Monoclinic W2HfSnSe8 from first principles

This crystal was derived from WSnS4 (Imma; itself made from SnS2 by substitution) by replacing 50% of the Sn by Hf in an ordered pattern, then replacing S by Se.

Method
PBEsol: plane-wave DFT, gave the structure
PET-MAD-S 1.6: machine-learned potential, relaxed for itself

Computing times, on virtual CPUs of a shared Intel Xeon (Granite Rapids) server
Method | k-points | One run
PBEsol | 6×6×6 | 2.8 min on 4 CPUs
PET-MAD-S 1.6 | n/a | under 1 s on 1 CPU
One run is the wall time to compute the 12-atom cell from scratch, at fixed geometry with those k-points, plus any analysis of its bands, orbitals and charges, which differs between methods.

A machine-learned potential finds that this structure, once disturbed, distorts and gains at least 38 meV per atom. The density of states is a broadened average over interpolated bands, and can be 20% or more from the value at the Fermi level itself.

Structure
The crystal is monoclinic (C2/m). Its primitive cell in extended XYZ format, in Å:
12
Lattice="-3.4188 -3.5754 4.9767 3.4188 4.2959 5.4928 -3.4188 3.5754 -4.9767" pbc="T T T"
Se -1.709 2.063 0.252
Se -3.274 0.275 2.712
Se -1.709 5.836 0.398
Se -0.145 0.275 2.712
Se -1.709 2.233 5.24
Se -0.145 4.021 2.78
Se -1.709 -1.54 5.095
Se -3.274 4.021 2.78
Hf 1.709 2.148 2.746
Sn -1.709 1.788 -2.488
W 0 0.36 5.235
W 0 3.936 0.258

Properties
Property | Method and value
Formation energy (eV/atom) | PBEsol gives −0.530, PET-MAD-S 1.6 gives −0.617
Volume per atom (Å³) | PBEsol gives 23.37, PET-MAD-S 1.6 gives 24.61
Bulk modulus (GPa) | PET-MAD-S 1.6 gives 35
Density of states within 0.4 eV of E_F (states/eV per atom) | PBEsol gives 0.45

It has no band gap in PBEsol, and the states at the Fermi level are mainly W d and Se p.

Stability
At 0 K, PET-MAD-S 1.6 finds it unstable, with imaginary vibration at the zone centre (down to 135i cm⁻¹).